Relaxed structures: Sr2MgSi2O7

In Sr2MgSi2O7, one Mg atom in 4 was replaced by Ca or Au. All runs used one cell of 48 atoms, in which the atoms and the lattice relaxed.

Sr2MgSi2O7 (P-421m), relaxed in r2SCAN+D3(BJ)-ATM:
{"group": "P-42_1m", "cell": {"a": 7.99, "c": 5.147}, "sites": [["Mg", "2a", 0, 0, 0], ["O", "2c", 0, 0.5, 0.8371], ["O", "4e", 0.1401, 0.3599, 0.2552], ["O", "8f", 0.0793, 0.1895, 0.801], ["Si", "4e", 0.139, 0.361, 0.9438], ["Sr", "4e", 0.1651, 0.6651, 0.4922]]}

Sr2MgSi2O7 (P-421m), relaxed in HISS:
{"group": "P-42_1m", "cell": {"a": 7.993, "c": 5.15}, "sites": [["Mg", "2a", 0, 0, 0], ["O", "2c", 0, 0.5, 0.8378], ["O", "4e", 0.1398, 0.3602, 0.2533], ["O", "8f", 0.0796, 0.1906, 0.8036], ["Si", "4e", 0.1384, 0.3616, 0.9439], ["Sr", "4e", 0.1658, 0.6658, 0.4921]]}

Ca substituting for Mg in Sr2MgSi2O7 (P-421m), 1 in 4, relaxed in HSE06:
{"group": "I-4", "cell": {"a": 11.458, "c": 10.381}, "sites": [["Ca", "2a", 0, 0, 0], ["Mg", "2b", 0, 0, 0.5], ["Mg", "4f", 0, 0.5, 0.0059], ["O", "8g", 0.0415, 0.1407, 0.4059], ["O", "8g", 0.0595, 0.3677, 0.3954], ["O", "8g", 0.0599, 0.3711, 0.9042], ["O", "8g", 0.0676, 0.1451, 0.8871], ["O", "8g", 0.108, 0.26, 0.6243], ["O", "8g", 0.1109, 0.2441, 0.1217], ["O", "8g", 0.2386, 0.756, 0.5827], ["Si", "8g", 0.1071, 0.2517, 0.4703], ["Si", "8g", 0.1181, 0.2554, 0.968], ["Sr", "8g", 0.0796, 0.7424, 0.7558], ["Sr", "8g", 0.0874, 0.7478, 0.2531]]}

Ca substituting for Mg in Sr2MgSi2O7 (P-421m), 1 in 4, relaxed in PBEsol:
{"group": "I-4", "cell": {"a": 11.431, "c": 10.31}, "sites": [["Ca", "2a", 0, 0, 0], ["Mg", "2b", 0, 0, 0.5], ["Mg", "4f", 0, 0.5, 0.006], ["O", "8g", 0.0402, 0.1404, 0.4039], ["O", "8g", 0.059, 0.3684, 0.3928], ["O", "8g", 0.0592, 0.3713, 0.9023], ["O", "8g", 0.0672, 0.1439, 0.8856], ["O", "8g", 0.1079, 0.2607, 0.626], ["O", "8g", 0.1111, 0.244, 0.1239], ["O", "8g", 0.2385, 0.7561, 0.5843], ["Si", "8g", 0.1063, 0.2519, 0.4699], ["Si", "8g", 0.1176, 0.255, 0.968], ["Sr", "8g", 0.0802, 0.7426, 0.7561], ["Sr", "8g", 0.0883, 0.7475, 0.2529]]}

Ca substituting for Mg in Sr2MgSi2O7 (P-421m), 1 in 4, relaxed in r2SCAN:
{"group": "I-4", "cell": {"a": 11.449, "c": 10.351}, "sites": [["Ca", "2a", 0, 0, 0], ["Mg", "2b", 0, 0, 0.5], ["Mg", "4f", 0, 0.5, 0.0059], ["O", "8g", 0.0428, 0.1397, 0.4048], ["O", "8g", 0.0592, 0.3674, 0.3954], ["O", "8g", 0.0595, 0.3711, 0.904], ["O", "8g", 0.0673, 0.1448, 0.8865], ["O", "8g", 0.1084, 0.2588, 0.6251], ["O", "8g", 0.1105, 0.2437, 0.1226], ["O", "8g", 0.2391, 0.7555, 0.5823], ["Si", "8g", 0.1073, 0.2513, 0.4704], ["Si", "8g", 0.1174, 0.2551, 0.9682], ["Sr", "8g", 0.0805, 0.7435, 0.7555], ["Sr", "8g", 0.0883, 0.7481, 0.2535]]}

Ca substituting for Mg in Sr2MgSi2O7 (P-421m), 1 in 4, relaxed in r2SCAN+D3(BJ)-ATM:
{"group": "I-4", "cell": {"a": 11.416, "c": 10.317}, "sites": [["Ca", "2a", 0, 0, 0], ["Mg", "2b", 0, 0, 0.5], ["Mg", "4f", 0, 0.5, 0.006], ["O", "8g", 0.0429, 0.1394, 0.4042], ["O", "8g", 0.0589, 0.3675, 0.395], ["O", "8g", 0.0592, 0.3713, 0.9036], ["O", "8g", 0.0671, 0.1445, 0.886], ["O", "8g", 0.1083, 0.2587, 0.6255], ["O", "8g", 0.1101, 0.2434, 0.123], ["O", "8g", 0.2392, 0.7555, 0.5822], ["Si", "8g", 0.1071, 0.2512, 0.4703], ["Si", "8g", 0.1171, 0.255, 0.9682], ["Sr", "8g", 0.0808, 0.7438, 0.7554], ["Sr", "8g", 0.0886, 0.7481, 0.2536]]}

Ca substituting for Mg in Sr2MgSi2O7 (P-421m), 1 in 4, relaxed in HISS:
{"group": "I-4", "cell": {"a": 11.422, "c": 10.328}, "sites": [["Ca", "2a", 0, 0, 0], ["Mg", "2b", 0, 0, 0.5], ["Mg", "4f", 0, 0.5, 0.0061], ["O", "8g", 0.0411, 0.1412, 0.4066], ["O", "8g", 0.0599, 0.3675, 0.3958], ["O", "8g", 0.0602, 0.3709, 0.9049], ["O", "8g", 0.0682, 0.1455, 0.8875], ["O", "8g", 0.1082, 0.2603, 0.6245], ["O", "8g", 0.1113, 0.244, 0.1219], ["O", "8g", 0.2383, 0.7561, 0.5818], ["Si", "8g", 0.1072, 0.2517, 0.4705], ["Si", "8g", 0.1185, 0.2555, 0.9682], ["Sr", "8g", 0.0799, 0.7423, 0.7559], ["Sr", "8g", 0.088, 0.7477, 0.2532]]}

Au substituting for Mg in Sr2MgSi2O7 (P-421m), 1 in 4, spin-polarized, relaxed in HSE06:
{"group": "C2", "cell": {"a": 16.189, "b": 10.318, "c": 11.41, "beta": 134.63}, "sites": [["Au", "2b", 0, 0.9489, 0.5], ["Mg", "2a", 0, 0.5051, 0], ["Mg", "2a", 0, 0.9969, 0], ["Mg", "2b", 0, 0.4998, 0.5], ["O", "4c", 0.0523, 0.0947, 0.6967], ["O", "4c", 0.0541, 0.5965, 0.6909], ["O", "4c", 0.0566, 0.1015, 0.9272], ["O", "4c", 0.0645, 0.5982, 0.9313], ["O", "4c", 0.1105, 0.8714, 0.8743], ["O", "4c", 0.1126, 0.3721, 0.8624], ["O", "4c", 0.1197, 0.4004, 0.1912], ["O", "4c", 0.1356, 0.4023, 0.5767], ["O", "4c", 0.1363, 0.9032, 0.1909], ["O", "4c", 0.1657, 0.9173, 0.632], ["O", "4c", 0.2286, 0.6333, 0.344], ["O", "4c", 0.242, 0.9212, 0.4932], ["O", "4c", 0.2483, 0.0806, 0.0036], ["O", "4c", 0.2499, 0.6286, 0.64], ["Si", "4c", 0.1115, 0.0263, 0.8688], ["Si", "4c", 0.1147, 0.5276, 0.8639], ["Si", "4c", 0.2334, 0.4789, 0.3487], ["Si", "4c", 0.2491, 0.9733, 0.3609], ["Sr", "4c", 0.0786, 0.7461, 0.3226], ["Sr", "4c", 0.084, 0.2453, 0.3352], ["Sr", "4c", 0.2341, 0.2528, 0.151], ["Sr", "4c", 0.2489, 0.2517, 0.8326]]}

Au substituting for Mg in Sr2MgSi2O7 (P-421m), 1 in 4, spin-polarized, relaxed in PBEsol:
{"group": "C2", "cell": {"a": 16.089, "b": 10.26, "c": 11.357, "beta": 134.45}, "sites": [["Au", "2b", 0, 0.9447, 0.5], ["Mg", "2a", 0, 0.5039, 0], ["Mg", "2a", 0, 0.9965, 0], ["Mg", "2b", 0, 0.4992, 0.5], ["O", "4c", 0.0471, 0.0948, 0.6909], ["O", "4c", 0.0555, 0.1043, 0.9265], ["O", "4c", 0.0583, 0.5984, 0.6929], ["O", "4c", 0.0633, 0.5994, 0.9301], ["O", "4c", 0.1105, 0.8693, 0.8764], ["O", "4c", 0.1133, 0.3697, 0.8617], ["O", "4c", 0.1194, 0.3978, 0.1914], ["O", "4c", 0.1341, 0.4, 0.5708], ["O", "4c", 0.1367, 0.9025, 0.1903], ["O", "4c", 0.1684, 0.9216, 0.6457], ["O", "4c", 0.2269, 0.6361, 0.3423], ["O", "4c", 0.2362, 0.9206, 0.4904], ["O", "4c", 0.2466, 0.0818, 0.9983], ["O", "4c", 0.2482, 0.6307, 0.6369], ["Si", "4c", 0.1091, 0.0259, 0.8658], ["Si", "4c", 0.1158, 0.527, 0.865], ["Si", "4c", 0.2337, 0.4801, 0.3463], ["Si", "4c", 0.2488, 0.9734, 0.3624], ["Sr", "4c", 0.077, 0.7453, 0.3226], ["Sr", "4c", 0.0867, 0.2454, 0.3373], ["Sr", "4c", 0.235, 0.2506, 0.15], ["Sr", "4c", 0.2489, 0.252, 0.832]]}

Au substituting for Mg in Sr2MgSi2O7 (P-421m), 1 in 4, spin-polarized, relaxed in r2SCAN:
{"group": "C2", "cell": {"a": 16.145, "b": 10.29, "c": 11.383, "beta": 134.52}, "sites": [["Au", "2b", 0, 0.9439, 0.5], ["Mg", "2a", 0, 0.5052, 0], ["Mg", "2a", 0, 0.9966, 0], ["Mg", "2b", 0, 0.4995, 0.5], ["O", "4c", 0.0518, 0.0952, 0.6949], ["O", "4c", 0.056, 0.1013, 0.926], ["O", "4c", 0.0563, 0.5972, 0.6919], ["O", "4c", 0.0638, 0.5987, 0.9303], ["O", "4c", 0.1114, 0.8702, 0.8739], ["O", "4c", 0.1122, 0.3712, 0.8611], ["O", "4c", 0.1194, 0.4004, 0.1913], ["O", "4c", 0.1349, 0.4018, 0.5741], ["O", "4c", 0.1367, 0.9036, 0.1907], ["O", "4c", 0.1673, 0.9188, 0.6375], ["O", "4c", 0.2288, 0.6348, 0.3447], ["O", "4c", 0.24, 0.9218, 0.4921], ["O", "4c", 0.2479, 0.0801, 0.0017], ["O", "4c", 0.2486, 0.6298, 0.6382], ["Si", "4c", 0.111, 0.0258, 0.8672], ["Si", "4c", 0.1148, 0.5273, 0.8639], ["Si", "4c", 0.2333, 0.4798, 0.3479], ["Si", "4c", 0.2491, 0.9737, 0.3614], ["Sr", "4c", 0.0783, 0.7465, 0.3248], ["Sr", "4c", 0.0858, 0.2449, 0.3375], ["Sr", "4c", 0.2351, 0.2522, 0.1501], ["Sr", "4c", 0.248, 0.2513, 0.8315]]}

Au substituting for Mg in Sr2MgSi2O7 (P-421m), 1 in 4, spin-polarized, relaxed in r2SCAN+D3(BJ)-ATM:
{"group": "C2", "cell": {"a": 16.109, "b": 10.255, "c": 11.348, "beta": 134.55}, "sites": [["Au", "2b", 0, 0.9418, 0.5], ["Mg", "2a", 0, 0.5058, 0], ["Mg", "2a", 0, 0.9969, 0], ["Mg", "2b", 0, 0.4996, 0.5], ["O", "4c", 0.0514, 0.0954, 0.6936], ["O", "4c", 0.0557, 0.1013, 0.9252], ["O", "4c", 0.0564, 0.5979, 0.6915], ["O", "4c", 0.0635, 0.5995, 0.9299], ["O", "4c", 0.1116, 0.3711, 0.8604], ["O", "4c", 0.1116, 0.8697, 0.8731], ["O", "4c", 0.119, 0.4002, 0.1908], ["O", "4c", 0.1345, 0.4014, 0.574], ["O", "4c", 0.1367, 0.9035, 0.19], ["O", "4c", 0.1672, 0.9176, 0.6368], ["O", "4c", 0.2291, 0.6351, 0.3451], ["O", "4c", 0.24, 0.9217, 0.4919], ["O", "4c", 0.2479, 0.0801, 0.0012], ["O", "4c", 0.2483, 0.6302, 0.6381], ["Si", "4c", 0.1108, 0.0257, 0.8663], ["Si", "4c", 0.1145, 0.5276, 0.8636], ["Si", "4c", 0.2332, 0.4797, 0.3478], ["Si", "4c", 0.2493, 0.9738, 0.3611], ["Sr", "4c", 0.0786, 0.747, 0.3261], ["Sr", "4c", 0.0862, 0.2447, 0.3384], ["Sr", "4c", 0.2348, 0.2522, 0.1493], ["Sr", "4c", 0.2479, 0.2512, 0.8316]]}

Au substituting for Mg in Sr2MgSi2O7 (P-421m), 1 in 4, spin-polarized, relaxed in HISS:
{"group": "C2", "cell": {"a": 16.154, "b": 10.26, "c": 11.375, "beta": 134.7}, "sites": [["Au", "2b", 0, 0.9497, 0.5], ["Mg", "2a", 0, 0.5056, 0], ["Mg", "2a", 0, 0.997, 0], ["Mg", "2b", 0, 0.5, 0.5], ["O", "4c", 0.0522, 0.0931, 0.6964], ["O", "4c", 0.0542, 0.5968, 0.6911], ["O", "4c", 0.057, 0.1006, 0.9271], ["O", "4c", 0.0646, 0.5979, 0.9309], ["O", "4c", 0.1112, 0.8711, 0.8741], ["O", "4c", 0.1124, 0.3723, 0.8618], ["O", "4c", 0.1199, 0.4007, 0.1911], ["O", "4c", 0.1358, 0.4029, 0.5773], ["O", "4c", 0.1366, 0.9036, 0.1913], ["O", "4c", 0.1648, 0.9168, 0.6286], ["O", "4c", 0.2291, 0.633, 0.3444], ["O", "4c", 0.2434, 0.9218, 0.4941], ["O", "4c", 0.2484, 0.0801, 0.0035], ["O", "4c", 0.2497, 0.6289, 0.6397], ["Si", "4c", 0.1118, 0.0261, 0.8688], ["Si", "4c", 0.1147, 0.5279, 0.8637], ["Si", "4c", 0.2335, 0.4786, 0.3491], ["Si", "4c", 0.2493, 0.9735, 0.3611], ["Sr", "4c", 0.0795, 0.7464, 0.3237], ["Sr", "4c", 0.0841, 0.2453, 0.3355], ["Sr", "4c", 0.2342, 0.2535, 0.1508], ["Sr", "4c", 0.2487, 0.2518, 0.8328]]}
